Crystal record: Co2AgCu (R3m)

The starting structure is that of Cu (Fm-3m), with 1/2 of the Cu replaced by Co and 1/4 of the Cu replaced by Ag in one ordered arrangement.

How was it computed?
The geometry is from PBEsol (VASP, 500 eV cutoff) under symmetry constraints. Values from the machine-learned potential SevenNet-0 follow a separate relaxation.

Computing times, on virtual CPUs of a shared server
Method | k-points | One run
PBEsol (VASP) | 16×16×16 | 3.1 min on 16 CPUs
SevenNet-0 | n/a | under 1 s on 1 CPU
One run is the wall time to compute the 4-atom cell from scratch, at fixed geometry with those k-points, plus any analysis of its bands, orbitals and charges, which differs between methods.

The density of states is a broadened average over interpolated bands, and can be 20% or more from the value at the Fermi level itself. The Fermi velocity is from interpolated bands, which at times puts it 10 to 20% too low. The spins were started parallel, and another order may lie lower.

Where are the atoms?
{"space_group": "R3m (No. 160, hexagonal axes)", "abc_angstrom": [2.597, 2.597, 25.335], "angles": [90, 90, 120], "sites": [["Co", "3a", 0, 0, 0.9974], ["Co", "3a", 0, 0, 0.258], ["Cu", "3a", 0, 0, 0.744], ["Ag", "3a", 0, 0, 0.5006]]}

What does the calculation predict?
Property | PBEsol | SevenNet-0
Formation energy (eV/atom) | 0.215 | 0.177
Spin moment per atom (μB) | 0.81 | n/a
Volume per atom (Å³) | 12.33 | 12.97
Bulk modulus (GPa) | n/a | 120
Density of states at E_F (states/eV per atom) | 0.59 | n/a
Mean Fermi velocity (10⁵ m/s) | 4.7 | n/a

It has no band gap in PBEsol, and the states at the Fermi level are mainly Co d.

What is known of its stability?
At 0 K, SevenNet-0 finds no imaginary vibration in a supercell of 64 atoms. In PBEsol it is unstable against its elements.